Relaxed structures: CoNi3SiGe

Hydrostatic pressure was applied to CoNi3SiGe. The atoms and the lattice relaxed at each pressure.

CoNi3SiGe (P3m1), unstable to distortion according to a learned potential, relaxed in r2SCAN (VASP):
{"group": "P3m1", "cell": {"a": 3.905, "c": 4.988}, "sites": [["Co", "1b", "1/3", "2/3", 0.4951], ["Ge", "1c", "2/3", "1/3", 0.7312], ["Ni", "1a", 0, 0, 0.7649], ["Ni", "1b", "1/3", "2/3", 0.0042], ["Ni", "1c", "2/3", "1/3", 0.2366], ["Si", "1a", 0, 0, 0.2681]]}

CoNi3SiGe (P3m1), unstable to distortion according to a learned potential, relaxed in LDA (CP2K):
{"group": "P3m1", "cell": {"a": 3.854, "c": 4.936}, "sites": [["Co", "1b", "1/3", "2/3", 0.4962], ["Ge", "1c", "2/3", "1/3", 0.7305], ["Ni", "1a", 0, 0, 0.7673], ["Ni", "1b", "1/3", "2/3", 0.0043], ["Ni", "1c", "2/3", "1/3", 0.235], ["Si", "1a", 0, 0, 0.2667]]}

CoNi3SiGe (P3m1), at 3 GPa, relaxed in r2SCAN (VASP):
{"group": "P3m1", "cell": {"a": 3.89, "c": 4.96}, "sites": [["Co", "1b", "1/3", "2/3", 0.4952], ["Ge", "1c", "2/3", "1/3", 0.7306], ["Ni", "1a", 0, 0, 0.7658], ["Ni", "1b", "1/3", "2/3", 0.0041], ["Ni", "1c", "2/3", "1/3", 0.2359], ["Si", "1a", 0, 0, 0.2684]]}

CoNi3SiGe (P3m1), at 3 GPa, relaxed in PBEsol (VASP):
{"group": "P3m1", "cell": {"a": 3.886, "c": 4.947}, "sites": [["Co", "1b", "1/3", "2/3", 0.4956], ["Ge", "1c", "2/3", "1/3", 0.7307], ["Ni", "1a", 0, 0, 0.7662], ["Ni", "1b", "1/3", "2/3", 0.0039], ["Ni", "1c", "2/3", "1/3", 0.2356], ["Si", "1a", 0, 0, 0.2681]]}

CoNi3SiGe (P3m1), at 3 GPa, relaxed in LDA (CP2K):
{"group": "P3m1", "cell": {"a": 3.84, "c": 4.91}, "sites": [["Co", "1b", "1/3", "2/3", 0.4963], ["Ge", "1c", "2/3", "1/3", 0.7302], ["Ni", "1a", 0, 0, 0.7678], ["Ni", "1b", "1/3", "2/3", 0.004], ["Ni", "1c", "2/3", "1/3", 0.2344], ["Si", "1a", 0, 0, 0.2673]]}

CoNi3SiGe (P3m1), at 6 GPa, relaxed in r2SCAN (VASP):
{"group": "P3m1", "cell": {"a": 3.875, "c": 4.934}, "sites": [["Co", "1b", "1/3", "2/3", 0.4954], ["Ge", "1c", "2/3", "1/3", 0.7301], ["Ni", "1a", 0, 0, 0.7666], ["Ni", "1b", "1/3", "2/3", 0.0039], ["Ni", "1c", "2/3", "1/3", 0.2352], ["Si", "1a", 0, 0, 0.2688]]}

CoNi3SiGe (P3m1), at 6 GPa, relaxed in PBEsol (VASP):
{"group": "P3m1", "cell": {"a": 3.871, "c": 4.922}, "sites": [["Co", "1b", "1/3", "2/3", 0.4957], ["Ge", "1c", "2/3", "1/3", 0.7302], ["Ni", "1a", 0, 0, 0.7669], ["Ni", "1b", "1/3", "2/3", 0.0038], ["Ni", "1c", "2/3", "1/3", 0.235], ["Si", "1a", 0, 0, 0.2684]]}

CoNi3SiGe (P3m1), at 6 GPa, relaxed in LDA (CP2K):
{"group": "P3m1", "cell": {"a": 3.827, "c": 4.887}, "sites": [["Co", "1b", "1/3", "2/3", 0.4963], ["Ge", "1c", "2/3", "1/3", 0.73], ["Ni", "1a", 0, 0, 0.768], ["Ni", "1b", "1/3", "2/3", 0.0039], ["Ni", "1c", "2/3", "1/3", 0.2341], ["Si", "1a", 0, 0, 0.2676]]}

CoNi3SiGe (P3m1), at 9 GPa, relaxed in r2SCAN (VASP):
{"group": "P3m1", "cell": {"a": 3.862, "c": 4.91}, "sites": [["Co", "1b", "1/3", "2/3", 0.4955], ["Ge", "1c", "2/3", "1/3", 0.7297], ["Ni", "1a", 0, 0, 0.7673], ["Ni", "1b", "1/3", "2/3", 0.0038], ["Ni", "1c", "2/3", "1/3", 0.2345], ["Si", "1a", 0, 0, 0.2692]]}

CoNi3SiGe (P3m1), at 9 GPa, relaxed in PBEsol (VASP):
{"group": "P3m1", "cell": {"a": 3.858, "c": 4.899}, "sites": [["Co", "1b", "1/3", "2/3", 0.4958], ["Ge", "1c", "2/3", "1/3", 0.7298], ["Ni", "1a", 0, 0, 0.7675], ["Ni", "1b", "1/3", "2/3", 0.0037], ["Ni", "1c", "2/3", "1/3", 0.2344], ["Si", "1a", 0, 0, 0.2688]]}

CoNi3SiGe (P3m1), at 9 GPa, relaxed in LDA (CP2K):
{"group": "P3m1", "cell": {"a": 3.815, "c": 4.864}, "sites": [["Co", "1b", "1/3", "2/3", 0.4964], ["Ge", "1c", "2/3", "1/3", 0.7296], ["Ni", "1a", 0, 0, 0.7686], ["Ni", "1b", "1/3", "2/3", 0.0038], ["Ni", "1c", "2/3", "1/3", 0.2335], ["Si", "1a", 0, 0, 0.2681]]}
